Relaxed structures: NaTl

The outermost plane of Na on both faces of a (110) film of NaTl was replaced by Cd, La or Pb. The film has 6 atoms in its cell. They relaxed, at the in-plane lattice that an earlier step gave it.

A (110) film of NaTl, about 8 Å thick, relaxed in PBE (VASP):
6
Lattice="3.8466 0 0 0 5.44 0 0 0 18.4308" pbc="T T F"
Na 0 2.72 6.382
Tl 1.923 0 6.63
Na 0 0 9.215
Tl 1.923 2.72 9.215
Tl 1.923 0 11.801
Na 0 2.72 12.049

A (110) film of NaTl, about 8 Å thick, with Cd for the outermost Na, relaxed in PBE (VASP):
6
Lattice="3.8466 0 0 0 5.44 0 0 0 18.7307" pbc="T T F"
Tl 1.923 0 6.338
Cd 0 2.72 6.777
Na 0 0 9.365
Tl 1.923 2.72 9.365
Cd 0 2.72 11.954
Tl 1.923 0 12.392

A (110) film of NaTl, about 8 Å thick, with La for the outermost Na, relaxed in PBE (VASP):
6
Lattice="3.8466 0 0 0 5.44 0 0 0 18.7307" pbc="T T F"
Tl 1.923 0 6.584
La 0 2.72 6.618
Na 0 0 9.365
Tl 1.923 2.72 9.365
Tl 1.923 0 12.146
La 0 2.72 12.112

A (110) film of NaTl, about 8 Å thick, with Pb for the outermost Na, relaxed in PBE (VASP):
6
Lattice="3.8466 0 0 0 5.44 0 0 0 18.7307" pbc="T T F"
Tl 1.923 0 6.423
Pb 0 2.72 6.684
Na 0 0 9.365
Tl 1.923 2.72 9.365
Pb 0 2.72 12.047
Tl 1.923 0 12.308
